Orthorhombic CaMn2O3 from first principles

CaMn2O3 was modelled from SrMn2O3 (Cmmm; itself made from SrCu2O3 by substitution) by replacing Sr by Ca.

How was it computed?
We optimised the atoms and lattice with plane-wave PBE in VASP, keeping the symmetry. For comparison we relaxed it with the machine-learned potential CHGNet 0.3.0.

Computing times, on virtual CPUs of a shared server
Method | k-points | One run
PBE (VASP) | 10×10×11 | 4.2 min on 8 CPUs
CHGNet 0.3.0 | n/a | under 1 s on 1 CPU
One run is the wall time to compute the 6-atom cell from scratch, at fixed geometry with those k-points, plus any analysis of its bands, orbitals and charges, which differs between methods.

A machine-learned potential finds that this structure, once disturbed, distorts and gains at least 249 meV per atom. PBE often misses the gap of magnetic compounds like this one. The formation energy's elemental references include antiferromagnetic fcc Mn. The density of states is a broadened average over interpolated bands, and can be 20% or more from the value at the Fermi level itself. The spins were started parallel, and another order may lie lower.

Where are the atoms?
{"space_group": "Cmmm (No. 65)", "abc_angstrom": [3.923, 11.613, 3.279], "angles": [90, 90, 90], "sites": [["O", "4i", 0, 0.1655, 0], ["O", "2b", 0, 0.5, 0], ["Mn", "4i", 0, 0.3351, 0], ["Ca", "2d", 0, 0, 0.5]]}

What does the calculation predict?
Property | Method and value
Formation energy (eV/atom) | PBE gives −1.856
Spin moment per atom (μB) | PBE gives 1.16
Volume per atom (Å³) | PBE gives 12.45, CHGNet 0.3.0 gives 13.66
Density of states at E_F (states/eV per atom) | PBE gives 0.41

It has no band gap in PBE, and the states at the Fermi level are mainly Mn d. The force field rigid-ion Morse has no result, as it relaxes the parent to another structure.

What is known of its stability?
At 0 K, CHGNet 0.3.0 finds it unstable, with imaginary vibration at the zone centre (down to 127i cm⁻¹).